Relaxed structures: In3Al5PAs7

One point defect at a time was put into In3Al5PAs7: As vacancy (site 2 of 7); As-on-In antisite (site 2 of 3); P interstitial. The perfect cell has 32 atoms. Its lattice was held, and the atoms relaxed.

A neutral As vacancy (site 2 of 7) in In3Al5PAs7 (Pm), 32-atom cell, relaxed in r2SCAN:
31
Lattice="-7.1146 4.1094 -0.0076 -7.1146 -4.1094 -0.0076 4.7574 0 13.4082" pbc="T T T"
In -7.271 0 0.033
As -2.514 0 0.754
As -5.846 -2.035 0.894
As -5.846 2.035 0.894
As -9.731 0 1
Al -6.018 -1.888 3.328
Al -6.018 1.888 3.328
In -2.285 0 3.359
In -10.167 0 3.795
As -8.266 -1.943 4.23
As -8.266 1.943 4.23
As -4.763 0 4.254
Al -11.613 0 6.504
Al -8.182 -2.085 6.672
Al -4.682 0 6.708
Al -8.182 2.085 6.672
As 0.223 0 7.343
As -7.039 0 7.432
As -3.462 -2.036 7.482
As -3.462 2.036 7.482
Al -3.577 -2.056 9.996
In -7.01 0 10.049
In 0.133 0 10.025
Al -3.577 2.056 9.996
As -9.545 0 10.753
As -2.43 0 10.756
P -5.777 -2.047 10.961
P -5.777 2.047 10.961
Al -5.913 -2.028 13.362
In 4.722 0 13.395
Al -5.913 2.028 13.362

A neutral As vacancy (site 2 of 7) in In3Al5PAs7 (Pm), 32-atom cell, relaxed in PBEsol:
31
Lattice="-7.0963 4.1047 -0.0001 -7.0963 -4.1047 -0.0001 4.7311 0 13.3723" pbc="T T T"
In -7.242 0 0.056
As -2.505 0 0.76
As -5.824 -2.039 0.905
As -5.824 2.039 0.905
As -9.7 0 1.017
Al -5.991 -1.904 3.345
Al -5.991 1.904 3.345
In -2.269 0 3.362
In -10.173 0 3.779
As -8.26 -1.92 4.222
As -8.26 1.92 4.222
As -4.742 0 4.253
Al -11.609 0 6.464
Al -8.177 -2.083 6.665
Al -4.676 0 6.705
Al -8.177 2.083 6.665
As 0.209 0 7.325
As -7.034 0 7.422
As -3.47 -2.044 7.463
As -3.47 2.044 7.463
Al -3.58 -2.058 9.976
In -6.999 0 10.031
In 0.123 0 10
Al -3.58 2.058 9.976
As -9.524 0 10.742
As -2.432 0 10.74
P -5.777 -2.045 10.937
P -5.777 2.045 10.937
Al -5.904 -2.023 13.333
Al -5.904 2.023 13.333
In 4.697 0 13.363

A neutral As-on-In antisite (site 2 of 3) in In3Al5PAs7 (Pm), 32-atom cell, relaxed in r2SCAN:
32
Lattice="-7.1146 4.1094 -0.0076 -7.1146 -4.1094 -0.0076 4.7574 0 13.4082" pbc="T T T"
As -9.607 0 0.738
As -2.48 0 0.745
As -5.802 -2.05 0.917
As -5.802 2.05 0.917
Al -5.889 -2.041 3.383
As -9.503 0 3.366
In -2.382 0 3.352
Al -5.889 2.041 3.383
As -11.979 0 4.243
As -8.184 -2.038 4.259
As -4.825 0 4.259
As -8.184 2.038 4.259
Al -1.188 -2.064 6.728
Al -4.737 0 6.709
Al 2.369 0 6.707
Al -1.188 2.064 6.728
As -7.098 0 7.446
As 0.004 0 7.437
As -3.573 -2.059 7.524
As -3.573 2.059 7.524
Al -3.61 -2.055 10.024
Al -3.61 2.055 10.024
In -7.044 0 10.065
In 0.062 0 10.057
As -9.573 0 10.768
As -2.465 0 10.774
P -5.817 -2.059 10.95
P -5.817 2.059 10.95
Al -5.906 -2.056 13.331
Al -5.906 2.056 13.331
In -9.461 0 13.388
In -2.362 0 13.395

A neutral As-on-In antisite (site 2 of 3) in In3Al5PAs7 (Pm), 32-atom cell, relaxed in PBEsol:
32
Lattice="-7.0963 4.1047 -0.0001 -7.0963 -4.1047 -0.0001 4.7311 0 13.3723" pbc="T T T"
As -2.474 0 0.747
As -9.583 0 0.763
As -5.791 -2.048 0.916
As -5.791 2.048 0.916
In -2.381 0 3.348
Al -5.879 -2.038 3.378
As -9.488 0 3.369
Al -5.879 2.038 3.378
As -11.947 0 4.24
As -8.175 -2.032 4.253
As -4.817 0 4.253
As -8.175 2.032 4.253
Al -1.194 -2.062 6.715
Al -4.729 0 6.701
Al 2.359 0 6.689
Al -1.194 2.062 6.715
As -7.087 0 7.438
As -0.003 0 7.417
As -3.571 -2.057 7.514
As -3.571 2.057 7.514
Al -3.61 -2.053 10.008
In -7.032 0 10.05
In 0.055 0 10.032
Al -3.61 2.053 10.008
As -9.554 0 10.755
As -2.464 0 10.756
P -5.815 -2.056 10.927
P -5.815 2.056 10.927
Al -5.904 -2.052 13.304
Al -5.904 2.052 13.304
In -9.453 0 13.367
In -2.373 0 13.37

A neutral P interstitial in In3Al5PAs7 (Pm), 32-atom cell, relaxed in r2SCAN:
33
Lattice="-7.1146 4.1094 -0.0076 -7.1146 -4.1094 -0.0076 4.7574 0 13.4082" pbc="T T T"
In -7.098 0.142 0.033
In -7.07 -3.916 0.109
Al -10.774 -1.788 0.57
As -9.647 0.34 0.643
As -5.735 -1.862 0.959
As -2.379 0.207 1.057
As -5.991 2.216 1.231
In -9.524 0.049 3.232
Al -5.856 -1.969 3.433
In -2.31 0.019 3.642
Al -5.955 2.128 3.621
As -8.161 -1.93 4.257
As -11.918 0.075 4.278
As -4.813 0.063 4.351
As -8.237 1.977 4.354
Al -4.701 -4.091 6.717
Al -8.286 -2.001 6.698
Al -8.313 1.979 6.729
Al -4.722 0.007 6.779
As -0.017 -0.032 7.21
As -3.527 -2.059 7.535
As -7.08 -0.007 7.513
As -3.536 2.074 7.539
In -0.025 -0.311 9.76
Al -3.435 -2.177 9.983
Al -3.561 1.982 10.018
In -6.993 -0.148 10.122
P -5.738 -2.348 10.399
As -2.443 -0.079 10.796
As -9.505 -0.114 10.889
P -5.777 1.95 10.877
P 0.762 0.894 12.255
Al 1.171 -1.546 13.195

A neutral P interstitial in In3Al5PAs7 (Pm), 32-atom cell, relaxed in PBEsol:
33
Lattice="-7.0963 4.1047 -0.0001 -7.0963 -4.1047 -0.0001 4.7311 0 13.3723" pbc="T T T"
In -7.064 0.152 0.041
In -7.061 -3.899 0.125
Al -10.755 -1.763 0.581
As -9.623 0.37 0.597
As -5.711 -1.856 0.961
As -2.383 0.232 1.063
As -5.992 2.227 1.25
In -9.519 0.038 3.181
Al -5.841 -1.964 3.43
In -2.291 0.013 3.648
Al -5.949 2.125 3.642
As -8.15 -1.913 4.241
As -11.884 0.078 4.277
As -4.794 0.063 4.348
As -8.241 1.943 4.353
Al -4.686 -4.084 6.711
Al -8.275 -1.987 6.684
Al -8.316 1.961 6.735
Al -4.717 0.009 6.776
As -0.029 -0.035 7.143
As -7.067 -0.009 7.525
As -3.531 2.072 7.529
As -3.539 -2.053 7.55
In -0.02 -0.323 9.69
Al -3.424 -2.186 9.998
Al -3.55 1.971 10.003
In -6.966 -0.168 10.128
P -5.734 -2.376 10.405
As -2.416 -0.082 10.779
P -5.769 1.949 10.845
As -9.473 -0.131 10.891
P 0.677 0.872 12.245
Al 1.15 -1.508 13.138
